Relaxed structures: Pt5Ag3

One point defect at a time was put into Pt5Ag3: Pt vacancy (site 1 of 3); Pt vacancy (site 3 of 3); O interstitial. The perfect cell has 32 atoms. Its lattice was held, and the atoms relaxed.

Pt5Ag3 (Cm), relaxed in r2SCAN:
{"group": "Cm", "cell": {"a": 5.66, "b": 16.124, "c": 2.782, "beta": 90.0}, "sites": [["Ag", "2a", 0.4815, 0, 0.0003], ["Ag", "4b", 0.2272, 0.3774, 0.5], ["Pt", "2a", 0.4999, 0.5, 0.9998], ["Pt", "4b", 0.2184, 0.1297, 0.5001], ["Pt", "4b", 0.4691, 0.2472, 0.9999]]}

Pt5Ag3 (Cm), relaxed in PBEsol:
{"group": "Cm", "cell": {"a": 5.611, "b": 15.964, "c": 2.767, "beta": 90.0}, "sites": [["Ag", "2a", 0.4804, 0, 0.0003], ["Ag", "4b", 0.2269, 0.3771, 0.5], ["Pt", "2a", 0.4968, 0.5, 0.9999], ["Pt", "4b", 0.2194, 0.1292, 0.5001], ["Pt", "4b", 0.4704, 0.2477, 0.9999]]}

A neutral Pt vacancy (site 1 of 3) in Pt5Ag3 (Cm), 32-atom cell, relaxed in r2SCAN:
31
Lattice="5.5649 0 5.6596 5.5649 0 -5.6596 2.7824 8.062 2.8298" pbc="T T T"
Ag 6.944 1.93 -4.153
Ag 2.774 0 -2.745
Ag 5.566 0 -2.7
Ag 8.355 0 -2.743
Pt 5.556 3.975 -2.674
Pt 8.339 4.016 -2.677
Pt 4.158 2.088 -1.255
Pt 6.97 2.093 -1.254
Ag 6.965 6.133 -1.326
Ag 9.727 6.132 -1.323
Pt 9.739 2.122 -1.235
Pt 2.764 0 -0.036
Pt 5.565 0 0.028
Pt 8.366 0 -0.04
Pt 5.573 4.049 0.146
Pt 11.122 4.046 0.153
Pt 2.792 4.068 0.167
Pt 8.339 4.087 0.155
Ag 9.747 1.929 1.504
Ag 4.187 1.944 1.559
Ag 6.945 1.943 1.556
Pt 4.175 5.947 1.593
Pt 12.522 5.94 1.595
Pt 6.941 5.974 1.575
Pt 9.752 5.968 1.576
Pt 5.574 3.994 2.997
Pt 8.356 4.013 2.975
Ag 5.562 0 3.313
Pt 6.957 2.115 4.423
Ag 6.97 6.118 4.389
Ag 9.728 6.119 4.386

A neutral Pt vacancy (site 1 of 3) in Pt5Ag3 (Cm), 32-atom cell, relaxed in PBEsol:
31
Lattice="5.5346 0 5.6114 5.5346 0 -5.6114 2.7673 7.982 2.8057" pbc="T T T"
Ag 6.905 1.917 -4.112
Ag 2.761 0 -2.712
Ag 5.536 0 -2.671
Ag 8.307 0 -2.709
Pt 5.529 3.944 -2.656
Pt 8.296 3.979 -2.656
Ag 6.929 6.065 -1.308
Ag 9.672 6.065 -1.306
Pt 4.138 2.058 -1.247
Pt 6.931 2.064 -1.244
Pt 9.691 2.082 -1.226
Pt 2.75 0 -0.014
Pt 5.535 0 0.049
Pt 8.319 0 -0.017
Pt 5.541 4.007 0.144
Pt 8.296 4.039 0.15
Pt 11.063 4.003 0.149
Pt 2.773 4.022 0.162
Ag 4.159 1.937 1.546
Ag 6.911 1.937 1.544
Ag 9.696 1.917 1.498
Pt 4.148 5.905 1.577
Pt 6.905 5.924 1.559
Pt 9.698 5.918 1.562
Pt 12.458 5.9 1.58
Pt 8.308 3.975 2.949
Pt 5.54 3.96 2.967
Ag 5.533 0 3.205
Ag 9.679 6.045 4.35
Pt 6.916 2.077 4.382
Ag 6.927 6.045 4.352

A neutral Pt vacancy (site 3 of 3) in Pt5Ag3 (Cm), 32-atom cell, relaxed in r2SCAN:
31
Lattice="5.5649 0 5.6596 5.5649 0 -5.6596 2.7824 8.062 2.8298" pbc="T T T"
Ag 6.956 1.981 -4.097
Ag 2.772 0.025 -2.725
Ag 5.573 0.033 -2.693
Ag 8.348 0.028 -2.707
Pt 5.605 3.946 -2.614
Pt 8.307 3.944 -2.604
Ag 6.961 6.093 -1.28
Ag 9.739 6.093 -1.277
Pt 4.19 2.108 -1.211
Pt 9.722 2.102 -1.209
Pt 2.793 0.006 0.016
Pt 11.126 0.007 0.001
Pt 5.587 4.065 0.143
Pt 8.331 4.07 0.149
Pt 2.789 4.071 0.193
Pt 11.116 4.075 0.197
Ag 6.957 1.976 1.367
Ag 4.174 1.986 1.555
Ag 9.738 1.975 1.555
Pt 4.173 5.983 1.602
Pt 6.948 5.958 1.58
Pt 9.738 6.005 1.604
Pt 12.527 5.956 1.6
Pt 8.35 8.049 2.836
Pt 11.12 8.051 2.82
Ag 5.572 0.022 2.923
Pt 5.544 3.97 2.99
Pt 8.364 3.97 2.982
Pt 6.957 2.1 4.395
Ag 6.952 6.062 4.376
Ag 9.74 6.071 4.381

A neutral Pt vacancy (site 3 of 3) in Pt5Ag3 (Cm), 32-atom cell, relaxed in PBEsol:
31
Lattice="5.5346 0 5.6114 5.5346 0 -5.6114 2.7673 7.982 2.8057" pbc="T T T"
Pt 5.53 0.007 -5.593
Ag 6.918 1.965 -4.056
Ag 2.758 0.019 -2.696
Ag 5.544 0.029 -2.667
Ag 8.301 0.027 -2.679
Pt 5.57 3.918 -2.605
Pt 8.266 3.917 -2.597
Ag 6.922 6.026 -1.269
Ag 9.686 6.027 -1.265
Pt 4.17 2.075 -1.211
Pt 9.665 2.071 -1.208
Pt 2.777 0.007 0.032
Pt 5.555 4.018 0.136
Pt 8.287 4.022 0.141
Pt 2.773 4.022 0.179
Pt 11.056 4.025 0.183
Ag 6.919 1.963 1.381
Ag 4.151 1.97 1.541
Ag 9.685 1.959 1.542
Pt 4.15 5.927 1.582
Pt 6.913 5.91 1.563
Pt 9.686 5.948 1.584
Pt 12.457 5.908 1.58
Pt 8.308 7.977 2.826
Pt 11.056 7.977 2.811
Ag 5.54 0.019 2.905
Pt 5.518 3.938 2.959
Pt 8.315 3.937 2.952
Ag 6.916 6.002 4.34
Ag 9.686 6.009 4.343
Pt 6.919 2.068 4.357

A neutral O interstitial in Pt5Ag3 (Cm), 32-atom cell, relaxed in r2SCAN:
33
Lattice="5.5649 0 5.6596 5.5649 0 -5.6596 2.7824 8.062 2.8298" pbc="T T T"
Ag 6.984 2.003 -4.103
Ag 8.385 0.012 -2.752
Pt 8.301 8.009 -2.801
Ag 2.789 0.034 -2.745
Pt 5.563 3.965 -2.655
Pt 8.374 4.026 -2.627
Ag 6.949 6.078 -1.281
Ag 9.785 6.094 -1.303
Pt 4.447 1.932 -1.192
Pt 7.042 2.068 -1.24
Pt 9.696 2.07 -1.24
Pt 8.361 0.008 0.026
Pt 2.815 0.053 -0.002
Pt 8.366 4.108 0.079
Ag 8.393 8.047 0.054
Pt 5.568 4.095 0.197
Pt 11.17 4.091 0.179
Pt 2.809 4.231 0.345
Ag 6.967 1.994 1.539
Ag 9.761 2 1.537
Pt 9.794 6.044 1.508
Pt 6.95 6.072 1.521
Ag 4.201 1.994 1.562
Pt 12.496 6.017 1.634
Pt 4.23 6.05 1.635
Pt 8.361 4.168 2.721
Pt 8.434 8 2.853
Pt 5.606 3.97 3.007
Ag 6.976 6.067 4.339
O 8.368 3.055 4.361
Ag 9.765 6.051 4.36
Pt 6.732 1.924 4.465
Ag 8.348 8.004 5.732

A neutral O interstitial in Pt5Ag3 (Cm), 32-atom cell, relaxed in PBEsol:
33
Lattice="5.5346 0 5.6114 5.5346 0 -5.6114 2.7673 7.982 2.8057" pbc="T T T"
Ag 6.945 1.987 -4.073
Pt 8.258 7.934 -2.755
Ag 2.773 0.035 -2.714
Ag 8.339 0.015 -2.724
Pt 5.535 3.936 -2.641
Pt 8.328 3.991 -2.612
Ag 6.91 6.015 -1.27
Ag 9.733 6.03 -1.291
Pt 4.417 1.902 -1.194
Pt 7.002 2.044 -1.235
Pt 9.644 2.045 -1.234
Pt 2.8 0.048 0.016
Pt 8.315 0.007 0.041
Pt 8.321 4.062 0.077
Ag 8.351 7.965 0.061
Pt 5.541 4.043 0.184
Pt 11.106 4.039 0.168
Pt 2.793 4.181 0.336
Ag 4.178 1.979 1.545
Ag 6.93 1.98 1.528
Ag 9.707 1.985 1.528
Pt 6.911 6.017 1.505
Pt 9.743 5.991 1.494
Pt 4.204 5.997 1.613
Pt 12.432 5.967 1.611
Pt 8.317 4.135 2.7
Pt 8.386 7.922 2.849
Pt 5.573 3.941 2.972
O 8.323 3.019 4.318
Ag 6.938 6.002 4.309
Ag 9.711 5.988 4.329
Pt 6.699 1.897 4.412
Ag 8.298 7.926 5.69
